Crystal record: WCo5Pd2 (Fmmm)

This crystal was built from WPt5Pd2 (Fmmm) by replacing Pt by Co.

Method
The geometry is from PBEsol (Quantum ESPRESSO, 50 Ry cutoff) under symmetry constraints. Single-point runs followed with r2SCAN (VASP). Values from the machine-learned potential MACE-MPA-0 follow a separate relaxation.

Computing times, on virtual CPUs of a shared Intel Xeon server
Method | k-points | One run
PBEsol (Quantum ESPRESSO) | 10×10×10 | 7.5 min on 16 CPUs
r2SCAN (VASP) | 10×10×10 | not given
r2SCAN-L (VASP) | 10×10×10 | not given
MACE-MPA-0 | n/a | under 1 s on 1 CPU
One run is the wall time to compute the 8-atom cell from scratch, at fixed geometry with those k-points, plus any analysis of its bands, orbitals and charges, which differs between methods.

The density of states is a broadened average over interpolated bands, and can be 20% or more from the value at the Fermi level itself. The spins were started parallel, and another order may lie lower.

Structure
Orthorhombic, Fmmm (No. 69), with a = 5.174 Å, b = 7.062 Å, c = 10.499 Å
Pd 8i (0, 0, 0.2545)
W 4a (0, 0, 0)
Co 4b (0, 0, 1/2), 16j (1/4, 1/4, 0.1161)

Stability
At 0 K, MACE-MPA-0 finds no imaginary vibration in a supercell of 64 atoms. In PBEsol it is unstable against its elements.

Properties
Property | Method and value
Formation energy (eV/atom) | PBEsol gives 0.096, MACE-MPA-0 gives 0.101
Spin moment per atom (μB) | PBEsol gives 0.69, r2SCAN gives 0.88
Volume per atom (Å³) | PBEsol gives 11.99, MACE-MPA-0 gives 12.59
Bulk modulus (GPa) | MACE-MPA-0 gives 193
Density of states at E_F (states/eV per atom) | PBEsol gives 1.26, r2SCAN gives 1.11

It has no band gap in PBEsol, and the states at the Fermi level are mainly Co d. In VASP, PBEsol gives a spin moment per atom of 0.61 μB.